Computed properties of CaMg2CdTe3Se (Cmcm)

This crystal was derived from CaMg2MnSe4 (I4/mmm) by replacing Mn by Cd, then replacing 75% of the Se by Te in an ordered pattern, then rearranging the Se and Te atoms into a pattern of space group C2/m.

How was it computed?
We optimised the atoms and lattice with plane-wave HSE06 in VASP, keeping the symmetry. For comparison we relaxed it with r2SCAN (VASP).

Computing times, on virtual CPUs of a shared Intel Xeon server
Method | k-points | One run
HSE06 (VASP) | 2×2×2 | not given
r2SCAN (VASP) | 4×4×3 | not given
TASK (GPAW) | 4×4×3 | 22 min on 6 CPUs
sX-LDA (VASP) | 2×2×2 | not given
One run is the wall time to compute the 16-atom cell from scratch, at fixed geometry with those k-points, plus any analysis of its bands, orbitals and charges, which differs between methods. Semilocal runs correct the energies, forces and stresses of HSE06 (VASP) for a coarse k-mesh, and a single run's time leaves them out.

A machine-learned potential finds that this structure, once disturbed, distorts and gains at least 5 meV per atom. Spin-orbit coupling is left out of the properties listed below, though the crystal holds Te. The HSE06 k-mesh is coarse, which can put its gap about 0.05 eV off.

Where are the atoms?
The crystal is orthorhombic (Cmcm). Its primitive cell in extended XYZ format, in Å:
16
Lattice="-3.0046 3.0046 5.9698 3.0046 -3.0046 5.9698 6.0057 6.0056 0" pbc="T T T"
Mg 3.004 -0.001 8.884
Mg 6.007 3.002 3.055
Mg 3.004 -0.001 3.055
Mg 6.007 3.002 8.884
Ca 2.9 -2.9 5.97
Ca 3.107 2.899 5.97
Cd 0.02 -0.02 5.97
Cd 5.988 0.018 5.97
Se 3.004 -0.001 5.97
Se 6.007 3.002 5.97
Te 3.002 6.007 5.97
Te -0.001 3.004 5.97
Te 0.055 -0.055 3.09
Te 2.948 3.058 9.06
Te 0.055 -0.055 8.85
Te 2.948 3.058 2.88

What does the calculation predict?
Property | Method and value
Band gap (eV) | HSE06 gives 0.74, r2SCAN gives 0.61
Formation energy (eV/atom) | HSE06 gives −1.073, r2SCAN gives −1.114
Volume per atom (Å³) | HSE06 gives 26.93, r2SCAN gives 27.09

In HSE06 the gap is indirect; the valence edge is mainly Te p; the conduction edge is mainly Mg s. TASK in the program GPAW disagrees on the band gap, giving 1.39 eV. Local-orbital PBEsol in the program GPAW disagrees on the band gap, giving 0.10 eV.

What is known of its stability?
At 0 K, the machine-learned potential PET-OMat-S finds it unstable, with imaginary vibration at the zone centre (down to 26i cm⁻¹). In HSE06 another ordering, of space group P1, lies 5 meV/atom lower.